ZrTiSiGe (Pmmm)

The starting structure is that of TiSi (Pmm2), with 1/2 of the Si replaced by Ge and 1/2 of the Ti replaced by Zr in one ordered arrangement.

How was it computed?
We optimised the atoms and lattice with plane-wave PBE in VASP, keeping the symmetry. For comparison we relaxed it with the machine-learned potential PET-OMAD-S.

Computing times, on virtual CPUs of a shared server
Method | k-points | One run
PBE (VASP) | 10×10×8 | 2.1 min on 1 CPU
PET-OMAD-S | n/a | 1.3 s on 1 CPU
One run is the wall time to compute the 4-atom cell from scratch, at fixed geometry with those k-points, plus any analysis of its bands, orbitals and charges, which differs between methods.

A machine-learned potential finds that this structure, once disturbed, distorts and gains at least 68 meV per atom. The density of states is a broadened average over interpolated bands, and can be 20% or more from the value at the Fermi level itself. The Fermi velocity is from interpolated bands, which at times puts it 10 to 20% too low.

Where are the atoms?
data_ZrTiSiGe
_symmetry_space_group_name_H-M 'Pmmm'
_symmetry_Int_Tables_number 47
_cell_length_a 3.832
_cell_length_b 3.855
_cell_length_c 4.658
_cell_angle_alpha 90
_cell_angle_beta 90
_cell_angle_gamma 90
loop_
_atom_site_label
_atom_site_fract_x
_atom_site_fract_y
_atom_site_fract_z
Si1 0.5 0.5 0
Ti1 0 0 0
Ge1 0 0.5 0.5
Zr1 0.5 0 0.5

What is known of its stability?
At 0 K, PET-OMAD-S finds it unstable, with imaginary vibration in a supercell of 32 atoms (down to 48i cm⁻¹).

What does the calculation predict?
Property | PBE | PET-OMAD-S
Formation energy (eV/atom) | −0.493 | −0.576
Volume per atom (Å³) | 17.20 | 16.46
Bulk modulus (GPa) | n/a | 120
Density of states at E_F (states/eV per atom) | 0.54 | n/a
Mean Fermi velocity (10⁵ m/s) | 3.7 | n/a

It has no band gap in PBE, and the states at the Fermi level are mainly Ti d and Zr d.